Relaxed structures: Zr2RuGa3

One point defect at a time was put into Zr2RuGa3: Zr vacancy; Ru-on-Zr antisite; Ru vacancy. The perfect cell has 36 atoms. Its lattice was held, and the atoms relaxed.

A neutral Zr vacancy in Zr2RuGa3 (P63/mmc), 36-atom cell, relaxed in r2SCAN:
{"group": "P31m", "cell": {"a": 9.081, "c": 8.408}, "sites": [["Ga", "3c", 0, 0.4961, 0.25], ["Ga", "3c", 0, 0.8346, 0.7484], ["Ga", "6d", 0.167, 0.6649, 0.7498], ["Ga", "6d", 0.1676, 0.8315, 0.2502], ["Ru", "3c", 0, 0.6574, 0.9995], ["Ru", "3c", 0, 0.6638, 0.4988], ["Zr", "1a", 0, 0, 0.4419], ["Zr", "2b", "1/3", "2/3", 0.0544], ["Zr", "2b", "1/3", "2/3", 0.4467], ["Zr", "3c", 0, 0.3102, 0.9494], ["Zr", "3c", 0, 0.3293, 0.5541]]}

A neutral Zr vacancy in Zr2RuGa3 (P63/mmc), 36-atom cell, relaxed in PBEsol:
{"group": "P31m", "cell": {"a": 9.024, "c": 8.349}, "sites": [["Ga", "3c", 0, 0.4958, 0.7499], ["Ga", "3c", 0, 0.835, 0.2515], ["Ga", "6d", 0.1673, 0.6649, 0.2503], ["Ga", "6d", 0.168, 0.8317, 0.7496], ["Ru", "3c", 0, 0.658, 0.0002], ["Ru", "3c", 0, 0.6639, 0.5011], ["Zr", "1a", 0, 0, 0.5608], ["Zr", "2b", "1/3", "2/3", 0.553], ["Zr", "2b", "1/3", "2/3", 0.9465], ["Zr", "3c", 0, 0.3107, 0.0504], ["Zr", "3c", 0, 0.3293, 0.4454]]}

A neutral Ru-on-Zr antisite in Zr2RuGa3 (P63/mmc), 36-atom cell, relaxed in r2SCAN:
{"group": "P31m", "cell": {"a": 9.081, "c": 8.408}, "sites": [["Ga", "3c", 0, 0.4961, 0.2466], ["Ga", "3c", 0, 0.8358, 0.7434], ["Ga", "6d", 0.1663, 0.6646, 0.7513], ["Ga", "6d", 0.1675, 0.8321, 0.2514], ["Ru", "1a", 0, 0, 0.0994], ["Ru", "3c", 0, 0.6601, 0.4982], ["Ru", "3c", 0, 0.6678, 0.0002], ["Zr", "1a", 0, 0, 0.4074], ["Zr", "2b", "1/3", "2/3", 0.0513], ["Zr", "2b", "1/3", "2/3", 0.4453], ["Zr", "3c", 0, 0.3104, 0.9486], ["Zr", "3c", 0, 0.3295, 0.5575]]}

A neutral Ru-on-Zr antisite in Zr2RuGa3 (P63/mmc), 36-atom cell, relaxed in PBEsol:
{"group": "P31m", "cell": {"a": 9.024, "c": 8.349}, "sites": [["Ga", "3c", 0, 0.496, 0.7532], ["Ga", "3c", 0, 0.8362, 0.2558], ["Ga", "6d", 0.1667, 0.6647, 0.2488], ["Ga", "6d", 0.1674, 0.3354, 0.7486], ["Ru", "1a", 0, 0, 0.903], ["Ru", "3c", 0, 0.6609, 0.5017], ["Ru", "3c", 0, 0.6684, 0.9996], ["Zr", "1a", 0, 0, 0.5916], ["Zr", "2b", "1/3", "2/3", 0.5543], ["Zr", "2b", "1/3", "2/3", 0.9493], ["Zr", "3c", 0, 0.3118, 0.0516], ["Zr", "3c", 0, 0.3296, 0.4426]]}

A neutral Ru vacancy in Zr2RuGa3 (P63/mmc), 36-atom cell, relaxed in r2SCAN:
{"group": "P-31m", "cell": {"a": 9.081, "c": 8.408}, "sites": [["Ga", "6k", 0, 0.1665, 0.7593], ["Ga", "12l", 0.1647, 0.4986, 0.7488], ["Ru", "1b", 0, 0, 0.5], ["Ru", "2c", "1/3", "2/3", 0], ["Ru", "2d", "1/3", "2/3", 0.5], ["Zr", "6k", 0, 0.3298, 0.4417], ["Zr", "6k", 0, 0.3365, 0.0569]]}

A neutral Ru vacancy in Zr2RuGa3 (P63/mmc), 36-atom cell, relaxed in PBEsol:
{"group": "P-31m", "cell": {"a": 9.024, "c": 8.349}, "sites": [["Ga", "6k", 0, 0.1663, 0.2404], ["Ga", "12l", 0.1644, 0.4981, 0.2512], ["Ru", "1b", 0, 0, 0.5], ["Ru", "2c", "1/3", "2/3", 0], ["Ru", "2d", "1/3", "2/3", 0.5], ["Zr", "6k", 0, 0.3296, 0.5586], ["Zr", "6k", 0, 0.3367, 0.9434]]}
